Relaxed structures: WTaIrPt

Hydrostatic pressure was applied to WTaIrPt. The atoms and the lattice relaxed at each pressure.

WTaIrPt (Pmm2), relaxed in PBEsol (VASP):
{"group": "Pmm2", "cell": {"a": 2.774, "b": 4.518, "c": 4.874}, "sites": [["Ir", "1c", 0.5, 0, 0.6751], ["Pt", "1d", 0.5, 0.5, 0.3221], ["Ta", "1b", 0, 0.5, 0.8245], ["W", "1a", 0, 0, 0.1783]]}

WTaIrPt (Pmm2), at 4 GPa, relaxed in r2SCAN (VASP):
{"group": "Pmm2", "cell": {"a": 2.779, "b": 4.529, "c": 4.886}, "sites": [["Ir", "1c", 0.5, 0, 0.6756], ["Pt", "1d", 0.5, 0.5, 0.3221], ["Ta", "1b", 0, 0.5, 0.824], ["W", "1a", 0, 0, 0.1783]]}

WTaIrPt (Pmm2), at 4 GPa, relaxed in PBE (ABINIT):
{"group": "Pmm2", "cell": {"a": 2.794, "b": 4.547, "c": 4.906}, "sites": [["Ir", "1c", 0.5, 0, 0.6757], ["Pt", "1d", 0.5, 0.5, 0.3222], ["Ta", "1b", 0, 0.5, 0.8241], ["W", "1a", 0, 0, 0.1781]]}

WTaIrPt (Pmm2), at 4 GPa, relaxed in PBEsol (VASP):
{"group": "Pmm2", "cell": {"a": 2.763, "b": 4.5, "c": 4.853}, "sites": [["Ir", "1c", 0.5, 0, 0.675], ["Pt", "1d", 0.5, 0.5, 0.3224], ["Ta", "1b", 0, 0.5, 0.8246], ["W", "1a", 0, 0, 0.178]]}

WTaIrPt (Pmm2), at 8 GPa, relaxed in r2SCAN (VASP):
{"group": "Pmm2", "cell": {"a": 2.768, "b": 4.512, "c": 4.866}, "sites": [["Ir", "1c", 0.5, 0, 0.6755], ["Pt", "1d", 0.5, 0.5, 0.3224], ["Ta", "1b", 0, 0.5, 0.8241], ["W", "1a", 0, 0, 0.1781]]}

WTaIrPt (Pmm2), at 8 GPa, relaxed in PBE (ABINIT):
{"group": "Pmm2", "cell": {"a": 2.782, "b": 4.528, "c": 4.884}, "sites": [["Ir", "1c", 0.5, 0, 0.6755], ["Pt", "1d", 0.5, 0.5, 0.3225], ["Ta", "1b", 0, 0.5, 0.8242], ["W", "1a", 0, 0, 0.1778]]}

WTaIrPt (Pmm2), at 8 GPa, relaxed in PBEsol (VASP):
{"group": "Pmm2", "cell": {"a": 2.753, "b": 4.483, "c": 4.834}, "sites": [["Ir", "1c", 0.5, 0, 0.6748], ["Pt", "1d", 0.5, 0.5, 0.3227], ["Ta", "1b", 0, 0.5, 0.8247], ["W", "1a", 0, 0, 0.1777]]}

WTaIrPt (Pmm2), at 12 GPa, relaxed in r2SCAN (VASP):
{"group": "Pmm2", "cell": {"a": 2.758, "b": 4.495, "c": 4.847}, "sites": [["Ir", "1c", 0.5, 0, 0.6753], ["Pt", "1d", 0.5, 0.5, 0.3227], ["Ta", "1b", 0, 0.5, 0.8242], ["W", "1a", 0, 0, 0.1778]]}

WTaIrPt (Pmm2), at 12 GPa, relaxed in PBE (ABINIT):
{"group": "Pmm2", "cell": {"a": 2.771, "b": 4.511, "c": 4.864}, "sites": [["Ir", "1c", 0.5, 0, 0.6753], ["Pt", "1d", 0.5, 0.5, 0.3228], ["Ta", "1b", 0, 0.5, 0.8243], ["W", "1a", 0, 0, 0.1776]]}

WTaIrPt (Pmm2), at 12 GPa, relaxed in PBEsol (VASP):
{"group": "Pmm2", "cell": {"a": 2.742, "b": 4.468, "c": 4.815}, "sites": [["Ir", "1c", 0.5, 0, 0.6746], ["Pt", "1d", 0.5, 0.5, 0.323], ["Ta", "1b", 0, 0.5, 0.8249], ["W", "1a", 0, 0, 0.1775]]}
